Computed properties of PdCuO2 (P4/mmm)

This crystal was derived from PdNiO2 (P4/mmm; itself made from NiO by substitution) by replacing Ni by Cu.

PBE: plane-wave DFT (VASP), gave the structure
PET-OMat-S: machine-learned potential, relaxed for itself

Computing times, on virtual CPUs of a shared server
Method | k-points | One run
PBE (VASP) | 11×11×8 | 60 s on 1 CPU
PET-OMat-S | n/a | under 1 s on 1 CPU
One run is the wall time to compute the 4-atom cell from scratch, at fixed geometry with those k-points, plus any analysis of its bands, orbitals and charges, which differs between methods.

A machine-learned potential finds that this structure, once disturbed, distorts and gains at least 340 meV per atom. The density of states is a broadened average over interpolated bands, and can be 20% or more from the value at the Fermi level itself. The Fermi velocity is from interpolated bands, which at times puts it 10 to 20% too low.

Tetragonal, P4/mmm (No. 123), with a = 3.108 Å, c = 4.426 Å
O 1b (0, 0, 1/2), 1c (1/2, 1/2, 0)
Cu 1d (1/2, 1/2, 1/2)
Pd 1a (0, 0, 0)

Property | PBE | PET-OMat-S
Formation energy (eV/atom) | −0.212 | n/a
Volume per atom (Å³) | 10.69 | 10.72
Bulk modulus (GPa) | n/a | 170
Density of states at E_F (states/eV per atom) | 0.75 | n/a
Mean Fermi velocity (10⁵ m/s) | 4.6 | n/a

It has no band gap in PBE, and the states at the Fermi level are mainly Cu d, Pd d and O p.

At 0 K, PET-OMat-S finds it unstable, with imaginary vibration in a supercell of 32 atoms (down to 315i cm⁻¹).